Relaxed structures: TiNbC2

Films of TiNbC2 with (110) faces were cut to different thicknesses. Each has the bulk's composition, and bare surfaces. Indices refer to the conventional cell of the ordered crystal (P4/mmm). On the cubic axes of the simpler crystal in which Ti and Nb aren't told apart, (110) is of the type {100}. The in-plane lattice was held at the bulk's, and all atoms relaxed.

The (110) surface of TiNbC2 (P4/mmm), 4.4 Å film, relaxed in r2SCAN (VASP):
8
Lattice="4.4077 0 0 0 4.4164 0 0 0 15.1909" pbc="T T F"
C 0 0 6.473
C 2.204 2.208 6.481
Ti 2.204 0 6.579
Nb 0 2.208 6.59
Nb 0 0 8.601
Ti 2.204 2.208 8.612
C 2.204 0 8.71
C 0 2.208 8.718

The (110) surface of TiNbC2 (P4/mmm), 6.6 Å film, relaxed in r2SCAN (VASP):
12
Lattice="4.4077 0 0 0 4.4164 0 0 0 17.3819" pbc="T T F"
C 0 0 6.43
C 2.204 2.208 6.482
Ti 2.204 0 6.595
Nb 0 2.208 6.608
Nb 0 0 8.691
C 2.204 0 8.691
C 0 2.208 8.691
Ti 2.204 2.208 8.691
Ti 2.204 0 10.787
Nb 0 2.208 10.774
C 2.204 2.208 10.9
C 0 0 10.951

The (110) surface of TiNbC2 (P4/mmm), 8.8 Å film, relaxed in r2SCAN (VASP):
16
Lattice="4.4077 0 0 0 4.4164 0 0 0 19.5728" pbc="T T F"
C 0 0 6.432
C 2.204 2.208 6.471
Ti 2.204 0 6.589
Nb 0 2.208 6.585
C 0 2.208 8.631
Nb 0 0 8.728
C 2.204 0 8.661
Ti 2.204 2.208 8.712
Nb 0 2.208 10.845
C 0 0 10.942
Ti 2.204 0 10.861
C 2.204 2.208 10.912
Nb 0 0 12.988
Ti 2.204 2.208 12.984
C 2.204 0 13.102
C 0 2.208 13.14
